Relaxed structures: WMoCSi

One point defect at a time was put into WMoCSi: Si vacancy; W vacancy; C interstitial. The perfect cell has 36 atoms. Its lattice was held, and the atoms relaxed.

A neutral Si vacancy in WMoCSi (P3m1), 36-atom cell, relaxed in PBEsol (VASP):
{"group": "R3m", "cell": {"a": 8.892, "c": 19.514}, "sites": [["C", "3a", 0, 0, 0.3104], ["C", "3a", 0, 0, 0.637], ["C", "3a", 0, 0, 0.97], ["C", "18c", 0.0002, 0.3328, 0.3057], ["Mo", "9b", 0.1068, 0.2136, 0.041], ["Mo", "9b", 0.108, 0.554, 0.046], ["Mo", "9b", 0.1101, 0.555, 0.3764], ["Si", "3a", 0, 0, 0.4714], ["Si", "3a", 0, 0, 0.8038], ["Si", "18c", 0.0024, 0.3221, 0.138], ["W", "9b", 0.1066, 0.2133, 0.2378], ["W", "9b", 0.109, 0.5545, 0.2336], ["W", "9b", 0.1097, 0.5548, 0.5678]]}

A neutral W vacancy in WMoCSi (P3m1), 36-atom cell, relaxed in PBEsol (VASP):
{"group": "R3m", "cell": {"a": 8.892, "c": 19.514}, "sites": [["C", "9b", 0.2168, 0.4335, 0.7518], ["C", "9b", 0.2209, 0.4418, 0.0829], ["C", "9b", 0.2222, 0.4444, 0.4163], ["Mo", "3a", 0, 0, 0.1466], ["Mo", "3a", 0, 0, 0.4875], ["Mo", "3a", 0, 0, 0.8205], ["Mo", "18c", 0, 0.3317, 0.8212], ["Si", "9b", 0.2032, 0.1016, 0.9198], ["Si", "9b", 0.2163, 0.1081, 0.2484], ["Si", "9b", 0.2222, 0.1111, 0.5824], ["W", "3a", 0, 0, 0.3469], ["W", "3a", 0, 0, 0.6784], ["W", "18c", 0.0013, 0.3346, 0.3459]]}

A neutral C interstitial in WMoCSi (P3m1), 36-atom cell, relaxed in PBEsol (VASP):
{"group": "R3m", "cell": {"a": 8.892, "c": 19.514}, "sites": [["C", "3a", 0, 0, 0.9224], ["C", "9b", 0.2208, 0.1104, 0.423], ["C", "9b", 0.2209, 0.1105, 0.7547], ["C", "9b", 0.2216, 0.4433, 0.757], ["Mo", "3a", 0, 0, 0.1631], ["Mo", "3a", 0, 0, 0.4953], ["Mo", "3a", 0, 0, 0.8225], ["Mo", "18c", 0.0008, 0.3325, 0.1604], ["Si", "9b", 0.213, 0.4259, 0.5885], ["Si", "9b", 0.2205, 0.4409, 0.2547], ["Si", "9b", 0.2217, 0.4433, 0.9221], ["W", "3a", 0, 0, 0.0232], ["W", "3a", 0, 0, 0.3517], ["W", "3a", 0, 0, 0.6823], ["W", "18c", 0.0006, 0.3346, 0.0191]]}
